Relaxed structures: CoGa

A uniaxial stress strained CoGa along [001]. Positive strain is tensile. The atoms and the rest of the lattice relaxed, so that the only stress is the imposed one.

CoGa (Pm-3m), relaxed in r2SCAN (our DFT code):
{"group": "Pm-3m", "cell": {"a": 2.844}, "sites": [["Co", "1a", 0, 0, 0], ["Ga", "1b", 0.5, 0.5, 0.5]]}

CoGa (Pm-3m), relaxed in BLYP (Quantum ESPRESSO):
{"group": "Pm-3m", "cell": {"a": 2.925}, "sites": [["Co", "1a", 0, 0, 0], ["Ga", "1b", 0.5, 0.5, 0.5]]}

CoGa (Pm-3m), relaxed in r2SCAN-L (VASP):
{"group": "Pm-3m", "cell": {"a": 2.853}, "sites": [["Co", "1a", 0, 0, 0], ["Ga", "1b", 0.5, 0.5, 0.5]]}

CoGa (Pm-3m), relaxed in SCAN (GPAW):
{"group": "Pm-3m", "cell": {"a": 2.838}, "sites": [["Co", "1a", 0, 0, 0], ["Ga", "1b", 0.5, 0.5, 0.5]]}

CoGa (Pm-3m), +1.2% uniaxial strain along [001], relaxed in r2SCAN (our DFT code):
{"group": "P4/mmm", "cell": {"a": 2.831, "c": 2.878}, "sites": [["Co", "1a", 0, 0, 0], ["Ga", "1d", 0.5, 0.5, 0.5]]}

CoGa (Pm-3m), +1.2% uniaxial strain along [001], relaxed in PBEsol (VASP):
{"group": "P4/mmm", "cell": {"a": 2.824, "c": 2.874}, "sites": [["Co", "1a", 0, 0, 0], ["Ga", "1d", 0.5, 0.5, 0.5]]}

CoGa (Pm-3m), +1.2% uniaxial strain along [001], relaxed in BLYP (Quantum ESPRESSO):
{"group": "P4/mmm", "cell": {"a": 2.908, "c": 2.96}, "sites": [["Co", "1a", 0, 0, 0], ["Ga", "1d", 0.5, 0.5, 0.5]]}

CoGa (Pm-3m), +1.2% uniaxial strain along [001], relaxed in r2SCAN-L (VASP):
{"group": "P4/mmm", "cell": {"a": 2.836, "c": 2.887}, "sites": [["Co", "1a", 0, 0, 0], ["Ga", "1d", 0.5, 0.5, 0.5]]}

CoGa (Pm-3m), +1.2% uniaxial strain along [001], relaxed in LDA (SIESTA):
{"group": "P4/mmm", "cell": {"a": 2.802, "c": 2.853}, "sites": [["Co", "1a", 0, 0, 0], ["Ga", "1d", 0.5, 0.5, 0.5]]}

CoGa (Pm-3m), +2.4% uniaxial strain along [001], relaxed in r2SCAN (our DFT code):
{"group": "P4/mmm", "cell": {"a": 2.817, "c": 2.912}, "sites": [["Co", "1a", 0, 0, 0], ["Ga", "1d", 0.5, 0.5, 0.5]]}

CoGa (Pm-3m), +2.4% uniaxial strain along [001], relaxed in PBEsol (VASP):
{"group": "P4/mmm", "cell": {"a": 2.809, "c": 2.908}, "sites": [["Co", "1a", 0, 0, 0], ["Ga", "1d", 0.5, 0.5, 0.5]]}

CoGa (Pm-3m), +2.4% uniaxial strain along [001], relaxed in BLYP (Quantum ESPRESSO):
{"group": "P4/mmm", "cell": {"a": 2.892, "c": 2.995}, "sites": [["Co", "1a", 0, 0, 0], ["Ga", "1d", 0.5, 0.5, 0.5]]}

CoGa (Pm-3m), +2.4% uniaxial strain along [001], relaxed in r2SCAN-L (VASP):
{"group": "P4/mmm", "cell": {"a": 2.821, "c": 2.921}, "sites": [["Co", "1a", 0, 0, 0], ["Ga", "1d", 0.5, 0.5, 0.5]]}

CoGa (Pm-3m), +2.4% uniaxial strain along [001], relaxed in LDA (SIESTA):
{"group": "P4/mmm", "cell": {"a": 2.787, "c": 2.887}, "sites": [["Co", "1a", 0, 0, 0], ["Ga", "1d", 0.5, 0.5, 0.5]]}

CoGa (Pm-3m), +3.6% uniaxial strain along [001], relaxed in r2SCAN (our DFT code):
{"group": "P4/mmm", "cell": {"a": 2.802, "c": 2.946}, "sites": [["Co", "1a", 0, 0, 0], ["Ga", "1d", 0.5, 0.5, 0.5]]}

CoGa (Pm-3m), +3.6% uniaxial strain along [001], relaxed in PBEsol (VASP):
{"group": "P4/mmm", "cell": {"a": 2.795, "c": 2.942}, "sites": [["Co", "1a", 0, 0, 0], ["Ga", "1d", 0.5, 0.5, 0.5]]}

CoGa (Pm-3m), +3.6% uniaxial strain along [001], relaxed in BLYP (Quantum ESPRESSO):
{"group": "P4/mmm", "cell": {"a": 2.877, "c": 3.03}, "sites": [["Co", "1a", 0, 0, 0], ["Ga", "1d", 0.5, 0.5, 0.5]]}

CoGa (Pm-3m), +3.6% uniaxial strain along [001], relaxed in r2SCAN-L (VASP):
{"group": "P4/mmm", "cell": {"a": 2.808, "c": 2.955}, "sites": [["Co", "1a", 0, 0, 0], ["Ga", "1d", 0.5, 0.5, 0.5]]}

CoGa (Pm-3m), +3.6% uniaxial strain along [001], relaxed in SCAN (GPAW):
{"group": "P4/mmm", "cell": {"a": 2.798, "c": 2.94}, "sites": [["Co", "1a", 0, 0, 0], ["Ga", "1d", 0.5, 0.5, 0.5]]}

CoGa (Pm-3m), +3.6% uniaxial strain along [001], relaxed in LDA (SIESTA):
{"group": "P4/mmm", "cell": {"a": 2.774, "c": 2.92}, "sites": [["Co", "1a", 0, 0, 0], ["Ga", "1d", 0.5, 0.5, 0.5]]}

CoGa (Pm-3m), +3.6% uniaxial strain along [001], other dimensions held, relaxed in r2SCAN (our DFT code):
{"group": "P4/mmm", "cell": {"a": 2.844, "c": 2.946}, "sites": [["Co", "1a", 0, 0, 0], ["Ga", "1d", 0.5, 0.5, 0.5]]}

CoGa (Pm-3m), +3.6% uniaxial strain along [001], other dimensions held, relaxed in PBEsol (VASP):
{"group": "P4/mmm", "cell": {"a": 2.84, "c": 2.942}, "sites": [["Co", "1a", 0, 0, 0], ["Ga", "1d", 0.5, 0.5, 0.5]]}

CoGa (Pm-3m), +3.6% uniaxial strain along [001], other dimensions held, relaxed in BLYP (Quantum ESPRESSO):
{"group": "P4/mmm", "cell": {"a": 2.925, "c": 3.03}, "sites": [["Co", "1a", 0, 0, 0], ["Ga", "1d", 0.5, 0.5, 0.5]]}

CoGa (Pm-3m), +3.6% uniaxial strain along [001], other dimensions held, relaxed in r2SCAN-L (VASP):
{"group": "P4/mmm", "cell": {"a": 2.853, "c": 2.955}, "sites": [["Co", "1a", 0, 0, 0], ["Ga", "1d", 0.5, 0.5, 0.5]]}

CoGa (Pm-3m), +3.6% uniaxial strain along [001], other dimensions held, relaxed in LDA (SIESTA):
{"group": "P4/mmm", "cell": {"a": 2.819, "c": 2.92}, "sites": [["Co", "1a", 0, 0, 0], ["Ga", "1d", 0.5, 0.5, 0.5]]}
